Computed properties of Mn4ZnSSeTe3 (Cm)

Mn4ZnSSeTe3 was modelled from Zn5SSeTe3 (Cm; itself made from ZnTe by substitution) by replacing 80% of the Zn by Mg in an ordered pattern, then replacing Mg by Mn.

Structure relaxed by r2SCAN in a DFT program. Relaxed separately: the hybrid HSE06 and PBEsol.

Computing times, on virtual CPUs of a shared Intel Xeon server
Method | k-points | One run
r2SCAN | 7×7×7 | 2.3 min on 12 CPUs
PBEsol | 7×7×7 | 2 min on 6 CPUs
HSE06 | 7×7×7 | 4.1 min on 16 CPUs
One run is the wall time to compute the 10-atom cell from scratch, at fixed geometry with those k-points, plus any analysis of its bands, orbitals and charges, which differs between methods.

Spin-orbit coupling is left out of the properties listed below, though the crystal holds Te. The formation energy's elemental references include antiferromagnetic fcc Mn and the S8 molecule. Bulk Mn4ZnSSeTe3 was computed with parallel spins. At its relaxed geometry under PBEsol, the lower of two antiparallel starts ends about 225 meV per magnetic atom lower, so the moment, gap and stability given are not the ground state's.

Band gap (eV): r2SCAN gives 0.57, HSE06 gives 1.33, PBEsol gives 0.00
Formation energy (eV/atom): r2SCAN gives −0.680, HSE06 gives −0.796, PBEsol gives −0.090
Spin moment per atom (μB): r2SCAN gives 2.00, HSE06 gives 2.00, PBEsol gives 1.96
Volume per atom (Å³): r2SCAN gives 27.96, HSE06 gives 28.51, PBEsol gives 26.44

In r2SCAN the valence edge is mainly Te p.

At 0 K, r2SCAN finds no imaginary vibration at the zone centre.

The crystal is monoclinic (Cm). Its primitive cell in extended XYZ format, in Å:
10
Lattice="0 -4.2673 0 -7.1683 2.1336 0.0253 -1.9224 2.1336 -9.1336" pbc="T T T"
S -2.582 0 -0.265
Mn -1.387 0 -2.384
Mn -7.74 0 -6.323
Mn -4.935 0 -0.866
Mn -4.604 2.134 -4.819
Zn -3.995 0 -8.299
Se -5.193 0 -6.135
Te -1.982 -2.134 -4
Te -8.549 2.134 -7.82
Te -5.797 -2.134 -2.342